Relaxed structures: SnTaVS6

The V and Ta atoms of SnTaVS6 were arranged in different patterns on the sites that they share. All patterns used one cell of 18 atoms with 4 of these sites, and the atoms and the lattice relaxed.

SnTaVS6 (P312), spin-polarized, relaxed in rev-vdW-DF2 (VASP):
{"group": "P312", "cell": {"a": 6.15, "c": 5.612}, "sites": [["S", "6l", 0.0198, 0.3257, 0.2531], ["Sn", "1e", "2/3", "1/3", 0], ["Ta", "1c", "1/3", "2/3", 0], ["V", "1a", 0, 0, 0]]}

SnTaVS6 (P-31m), spin-polarized, not the ground state, unstable to distortion according to a learned potential, relaxed in r2SCAN+D3(BJ) (GPAW) (doubtful):
{"group": "P-31m", "cell": {"a": 6.168, "c": 11.223}, "sites": [["S", "6k", 0, 0.3522, 0.1206], ["S", "6k", 0, 0.3543, 0.6281], ["Sn", "1a", 0, 0, 0], ["Sn", "1b", 0, 0, 0.5], ["Ta", "2d", "1/3", "2/3", 0.5], ["V", "2c", "1/3", "2/3", 0]]}
